Relaxed structures: ScInN2

In ScInN2, every In atom was replaced by B or Al. Each began in the structure of ScInN2, and the atoms and the lattice relaxed within its symmetry.

ScInN2 (Cm), relaxed in PBE (Quantum ESPRESSO):
{"group": "Cm", "cell": {"a": 12.617, "b": 3.567, "c": 6.145, "beta": 118.49}, "sites": [["In", "2a", 0.2536, 0, 0.5839], ["In", "2a", 0.5, 0, 0.1647], ["N", "2a", 0.0557, 0, 0.3953], ["N", "2a", 0.063, 0.5, 0.8898], ["N", "2a", 0.3016, 0, 0.9749], ["N", "2a", 0.3161, 0.5, 0.4754], ["Sc", "2a", 0.0067, 0, 0.6775], ["Sc", "2a", 0.2534, 0.5, 0.0885]]}

ScBN2 (Cm), unstable to distortion according to a learned potential, relaxed in PBE (Quantum ESPRESSO):
{"group": "Cm", "cell": {"a": 10.005, "b": 3.077, "c": 7.483, "beta": 126.24}, "sites": [["B", "2a", 0.0632, 0.5, 0.0303], ["B", "2a", 0.2934, 0.5, 0.5357], ["N", "2a", 0.1738, 0.5, 0.9848], ["N", "2a", 0.2218, 0, 0.5458], ["N", "2a", 0.4232, 0.5, 0.5172], ["N", "2a", 0.4546, 0, 0.0793], ["Sc", "2a", 0.1665, 0, 0.7857], ["Sc", "2a", 0.4535, 0.5, 0.2711]]}
